Relaxed structures: Mo5Pt4

One point defect at a time was put into Mo5Pt4: Mo vacancy (next to 6 Mo and 6 Pt); Pt vacancy. The perfect cell has 27 atoms. Its lattice was held, and the atoms relaxed.

Mo5Pt4 (I4/mmm), relaxed in PBEsol:
{"group": "I4/mmm", "cell": {"a": 8.36, "c": 3.875}, "sites": [["Mo", "2a", 0, 0, 0], ["Mo", "8h", 0.1709, 0.1709, 0.5], ["Pt", "8i", 0, 0.3267, 0]]}

A neutral Mo vacancy (next to 6 Mo and 6 Pt) in Mo5Pt4 (I4/mmm), 27-atom cell, relaxed in r2SCAN:
{"group": "Fmm2", "cell": {"a": 11.667, "b": 11.905, "c": 11.905}, "sites": [["Mo", "4a", 0, 0, 0.6707], ["Mo", "4a", 0, 0, 0.9996], ["Mo", "8c", 0, 0.1711, 0.4995], ["Mo", "8d", 0.1612, 0, 0.1691], ["Mo", "8d", 0.1689, 0, 0.8266], ["Mo", "8d", 0.1814, 0, 0.504], ["Mo", "16e", 0.1656, 0.1728, 0.9984], ["Pt", "8c", 0, 0.1644, 0.8347], ["Pt", "8c", 0, 0.1657, 0.1658], ["Pt", "16e", 0.1618, 0.1603, 0.3384], ["Pt", "16e", 0.1685, 0.163, 0.6634]]}

A neutral Mo vacancy (next to 6 Mo and 6 Pt) in Mo5Pt4 (I4/mmm), 27-atom cell, relaxed in PBEsol:
{"group": "Fmm2", "cell": {"a": 11.625, "b": 11.823, "c": 11.823}, "sites": [["Mo", "4a", 0, 0, 0.0011], ["Mo", "4a", 0, 0, 0.6707], ["Mo", "8c", 0, 0.17, 0.4984], ["Mo", "8d", 0.1604, 0, 0.1714], ["Mo", "8d", 0.1695, 0, 0.8272], ["Mo", "8d", 0.1735, 0, 0.5011], ["Mo", "16e", 0.1667, 0.1699, 0.9995], ["Pt", "8c", 0, 0.1632, 0.8356], ["Pt", "8c", 0, 0.1669, 0.1652], ["Pt", "16e", 0.1625, 0.1622, 0.3377], ["Pt", "16e", 0.1681, 0.1626, 0.6631]]}

A neutral Pt vacancy in Mo5Pt4 (I4/mmm), 27-atom cell, relaxed in r2SCAN:
{"group": "Imm2", "cell": {"a": 8.418, "b": 11.667, "c": 8.418}, "sites": [["Mo", "2a", 0, 0, 0.0082], ["Mo", "4c", 0.1597, 0.5, 0.8332], ["Mo", "4c", 0.1732, 0.5, 0.1688], ["Mo", "4d", 0, 0.3247, 0.9997], ["Mo", "8e", 0.1692, 0.1605, 0.1729], ["Mo", "8e", 0.1745, 0.1672, 0.8276], ["Pt", "2a", 0, 0, 0.6774], ["Pt", "4c", 0.1693, 0.5, 0.4969], ["Pt", "4d", 0, 0.3299, 0.6718], ["Pt", "4d", 0, 0.3309, 0.324], ["Pt", "8e", 0.1711, 0.1663, 0.4992]]}

A neutral Pt vacancy in Mo5Pt4 (I4/mmm), 27-atom cell, relaxed in PBEsol:
{"group": "Imm2", "cell": {"a": 8.36, "b": 11.625, "c": 8.36}, "sites": [["Mo", "2a", 0, 0, 0.0083], ["Mo", "4c", 0.1637, 0.5, 0.8318], ["Mo", "4c", 0.1729, 0.5, 0.1689], ["Mo", "4d", 0, 0.3285, 0.9993], ["Mo", "8e", 0.1693, 0.1621, 0.1724], ["Mo", "8e", 0.1732, 0.1674, 0.8284], ["Pt", "2a", 0, 0, 0.6771], ["Pt", "4c", 0.1702, 0.5, 0.4972], ["Pt", "4d", 0, 0.331, 0.6717], ["Pt", "4d", 0, 0.3315, 0.3245], ["Pt", "8e", 0.1707, 0.1663, 0.4995]]}
